Relaxed structures: GeIn2Te4

The amount of Cl in a sheet of GeIn2Te4 was varied, by putting it in place of one Te atom (6-fold site) in cells of 28 and 7 atoms. In each cell the atoms and the in-plane lattice relaxed.

A sheet of GeIn2Te4, relaxed in r2SCAN (VASP):
7
Lattice="4.255 0 0 -2.1275 3.6849 0 0 0 23.3492" pbc="T T F"
Te 0 0 6.496
In 0 2.457 7.975
Te 2.128 1.228 10.006
Ge 0 0 11.675
Te 0 2.457 13.343
In 2.128 1.228 15.374
Te 0 0 16.853

A sheet of GeIn2Te4, relaxed in MS2 (GPAW):
7
Lattice="4.2062 0 0 -2.1031 3.6427 0 0 0 23.3492" pbc="T T F"
Te 0 0 6.582
In 0 2.428 8.059
Te 2.103 1.214 10.05
Ge 0 0 11.675
Te 0 2.428 13.299
In 2.103 1.214 15.29
Te 0 0 16.767

A sheet of GeIn2Te4, relaxed in LDA (SIESTA):
7
Lattice="4.189 0 0 -2.0945 3.6278 0 0 0 23.3492" pbc="T T F"
Te 0 0 6.528
In 0 2.419 8.021
Te 2.095 1.209 10.009
Ge 0 0 11.675
Te 0 2.419 13.341
In 2.095 1.209 15.328
Te 0 0 16.821

Cl substituting for Te (6-fold site) in a sheet of GeIn2Te4, 6.25% Cl, relaxed in r2SCAN (VASP):
28
Lattice="8.5131 0 0 -4.2566 7.3726 0 0 0 23.3492" pbc="T T F"
Te 4.257 0 6.278
Te 2.139 3.692 6.535
Te 6.374 3.692 6.535
Te 4.257 7.361 6.535
In 4.257 2.342 7.905
In -2.028 6.202 7.905
In 2.028 6.202 7.905
In 0 2.458 8.019
Te 2.141 1.221 9.99
Te 6.372 1.221 9.99
Te 0 4.93 9.99
Te 4.257 4.915 10.129
Ge 4.257 0 11.663
Ge 2.217 3.738 11.653
Ge 6.296 3.738 11.653
Ge 4.257 7.27 11.653
Te 4.257 2.418 13.376
Te -2.094 6.164 13.376
Te 2.094 6.164 13.376
Cl 0 2.458 13.533
In 2.175 1.202 15.386
In 6.338 1.202 15.386
In 4.257 4.915 15.367
In 0 4.969 15.386
Te 0 0.028 16.806
Te -2.104 3.672 16.806
Te 2.104 3.672 16.806
Te 4.257 0 16.948

Cl substituting for Te (6-fold site) in a sheet of GeIn2Te4, 6.25% Cl, relaxed in PBEsol (GPAW):
28
Lattice="8.4002 0 0 -4.2001 7.2748 0 0 0 23.3492" pbc="T T F"
Te 4.2 0 6.474
Te 2.116 3.646 6.579
Te 6.285 3.646 6.579
Te 4.2 7.257 6.579
In 0 2.425 8.042
In 4.2 2.374 8.024
In -2.056 6.088 8.024
In 2.056 6.088 8.024
Te 2.087 1.22 10.045
Te 6.313 1.22 10.045
Te 0 4.835 10.045
Te 4.2 4.85 10.127
Ge 4.2 0 11.641
Ge 2.132 3.656 11.674
Ge 6.268 3.656 11.674
Ge 4.2 7.238 11.674
Cl 0 2.425 13.282
Te 4.2 2.379 13.339
Te -2.061 6.085 13.339
Te 2.061 6.085 13.339
In 2.191 1.16 15.322
In 6.209 1.16 15.322
In 4.2 4.85 15.277
In 0 4.955 15.322
Te 0 0.038 16.713
Te -2.067 3.618 16.713
Te 2.067 3.618 16.713
Te 4.2 0 16.959

Cl substituting for Te (6-fold site) in a sheet of GeIn2Te4, 6.25% Cl, relaxed in LDA (SIESTA):
28
Lattice="8.3881 0 0 -4.1941 7.2643 0 0 0 23.3492" pbc="T T F"
Te 4.194 0 6.48
Te 2.112 3.641 6.559
Te 6.276 3.641 6.559
Te 4.194 7.247 6.559
In 0 2.421 8.027
In 4.194 2.382 8.018
In -2.063 6.073 8.018
In 2.063 6.073 8.018
Te 2.081 1.22 10.023
Te 6.307 1.22 10.023
Te 0 4.825 10.023
Te 4.194 4.843 10.112
Ge 4.194 0 11.642
Ge 2.116 3.643 11.68
Ge 6.272 3.643 11.68
Ge 4.194 7.243 11.68
Cl 0 2.421 13.319
Te 4.194 2.382 13.361
Te -2.062 6.074 13.361
Te 2.062 6.074 13.361
In 2.173 1.167 15.321
In 6.216 1.167 15.321
In 4.194 4.843 15.29
In 0 4.93 15.321
Te 0 0.037 16.732
Te -2.065 3.614 16.732
Te 2.065 3.614 16.732
Te 4.194 0 16.938

Cl substituting for Te (6-fold site) in a sheet of GeIn2Te4, 25% Cl, relaxed in r2SCAN (VASP):
7
Lattice="4.2127 0 0 -2.1063 3.6483 0 0 0 23.3492" pbc="T T F"
Te 0 0 6.209
In 0 2.432 7.675
Te 2.106 1.216 10.059
Ge 0 0 11.531
Cl 0 2.432 13.803
In 2.106 1.216 15.498
Te 0 0 16.949

Cl substituting for Te (6-fold site) in a sheet of GeIn2Te4, 25% Cl, relaxed in PBEsol (GPAW):
7
Lattice="4.1642 0 0 -2.0821 3.6063 0 0 0 23.3492" pbc="T T F"
Te 0 0 6.399
In 0 2.404 7.878
Te 2.082 1.202 10.143
Ge 0 0 11.636
Cl 0 2.404 13.577
In 2.082 1.202 15.316
Te 0 0 16.773

Cl substituting for Te (6-fold site) in a sheet of GeIn2Te4, 25% Cl, relaxed in MS2 (GPAW):
7
Lattice="4.1692 0 0 -2.0846 3.6107 0 0 0 23.3492" pbc="T T F"
Te 0 0 6.333
In 0 2.407 7.801
Te 2.085 1.204 10.071
Ge 0 0 11.552
Cl 0 2.407 13.692
In 2.085 1.204 15.414
Te 0 0 16.86

Cl substituting for Te (6-fold site) in a sheet of GeIn2Te4, 25% Cl, relaxed in LDA (SIESTA):
7
Lattice="4.1698 0 0 -2.0849 3.6112 0 0 0 23.3492" pbc="T T F"
Te 0 0 6.468
In 0 2.407 7.946
Te 2.085 1.204 10.184
Ge 0 0 11.692
Cl 0 2.407 13.507
In 2.085 1.204 15.234
Te 0 0 16.692
